Relaxed structures: Nb5CN4

Hydrostatic pressure was applied to Nb5CN4. The atoms and the lattice relaxed at each pressure.

Nb5CN4 (R-3m), unstable to distortion according to a learned potential, relaxed in r2SCAN+D3(BJ):
{"group": "R-3m", "cell": {"a": 3.125, "c": 38.13}, "sites": [["C", "3b", 0, 0, 0.5], ["N", "6c", 0, 0, 0.0988], ["N", "6c", 0, 0, 0.301], ["Nb", "3a", 0, 0, 0], ["Nb", "6c", 0, 0, 0.1983], ["Nb", "6c", 0, 0, 0.3982]]}

Nb5CN4 (R-3m), at 20 GPa, relaxed in r2SCAN+D3(BJ):
{"group": "R-3m", "cell": {"a": 3.067, "c": 37.445}, "sites": [["C", "3b", 0, 0, 0.5], ["N", "6c", 0, 0, 0.099], ["N", "6c", 0, 0, 0.3009], ["Nb", "3a", 0, 0, 0], ["Nb", "6c", 0, 0, 0.1988], ["Nb", "6c", 0, 0, 0.3986]]}
